Monoclinic Ti2GaSeS2 from first principles

Ti2GaSeS2 was derived from Ti2FeSeS2 (C2; itself made from TiS by substitution) by replacing Fe by Ga.

Method
PBEsol: plane-wave DFT (GPAW), gave the structure
PET-OMat-S: machine-learned potential, relaxed for itself

Computing times, on virtual CPUs of a shared server
Method | k-points | One run
PBEsol (GPAW) | 6×6×6 | 2.6 min on 8 CPUs
r2SCAN (VASP) | 6×6×6 | not given
PET-OMat-S | n/a | under 1 s on 1 CPU
One run is the wall time to compute the 12-atom cell from scratch, at fixed geometry with those k-points, plus any analysis of its bands, orbitals and charges, which differs between methods.

The density of states is a broadened average over interpolated bands, and can be 20% or more from the value at the Fermi level itself. The formation energy's elemental references include the S8 molecule.

Structure
The crystal is monoclinic (C2). Its 12-atom cell in POSCAR format:
Ti2GaSeS2
1.0
0 5.9283 0
-2.26 -2.9642 -4.368
-5.2304 2.9642 4.4438
S Ti Ga Se
4 4 2 2
Direct
0.6688 0.1691 0.4937
0.4935 0.3309 0.0063
0.1688 0.6691 0.9937
0.9935 0.8309 0.5063
0.0933 0.0733 0.244
0.764 0.4267 0.256
0.5933 0.5733 0.744
0.264 0.9267 0.756
0.8828 0.25 0.75
0.3828 0.75 0.25
0.3475 0.5 0.5
0.8475 0 0

Stability
At 0 K, PET-OMat-S finds a vibration that is very soft or unstable.

Properties
Method | Formation energy (eV/atom) | Volume per atom (Å³) | Bulk modulus (GPa) | Density of states within 0.4 eV of E_F (states/eV per atom)
PBEsol | −0.914 | 16.25 | n/a | 0.62
PET-OMat-S | −0.798 | 17.07 | 69 | n/a

It has no band gap in PBEsol, and the states at the Fermi level are mainly Ti d.